Cubic Hf3BPb from first principles

This crystal was built from Sc3BPb (Pm-3m) by replacing Sc by Hf.

The geometry is from PBEsol (VASP, 520 eV cutoff) under symmetry constraints. Values from LDA (ABINIT) follow a separate relaxation.

Computing times, on virtual CPUs of a shared Intel Xeon server
Method | k-points | One run
PBEsol (VASP) | 8×8×8 | not given
LDA (ABINIT) | 8×8×8 | 4.5 min on 2 CPUs
r2SCAN (VASP) | 8×8×8 | not given
One run is the wall time to compute the 5-atom cell from scratch, at fixed geometry with those k-points, plus any analysis of its bands, orbitals and charges, which differs between methods.

The density of states is a broadened average over interpolated bands, and can be 20% or more from the value at the Fermi level itself.

data_Hf3BPb
_symmetry_space_group_name_H-M 'Pm-3m'
_symmetry_Int_Tables_number 221
_cell_length_a 4.567
_cell_length_b 4.567
_cell_length_c 4.567
_cell_angle_alpha 90
_cell_angle_beta 90
_cell_angle_gamma 90
loop_
_atom_site_label
_atom_site_fract_x
_atom_site_fract_y
_atom_site_fract_z
B1 0.5 0.5 0.5
Hf1 0 0.5 0.5
Pb1 0 0 0

Property | Method and value
Formation energy (eV/atom) | PBEsol gives −0.295, LDA gives −0.307
Volume per atom (Å³) | PBEsol gives 19.05, LDA gives 18.43
Bulk modulus (GPa) | PBEsol gives 129
Density of states at E_F (states/eV per atom) | PBEsol gives 0.54, LDA gives 0.53
Shear modulus (GPa) | PBEsol gives 72
Debye temperature from elasticity (K) | PBEsol gives 291
Highest phonon at Γ (cm⁻¹) | PBEsol gives 610

It has no band gap in PBEsol, and the states at the Fermi level are mainly Hf d.

At 0 K, PBEsol finds no imaginary vibration at the zone centre.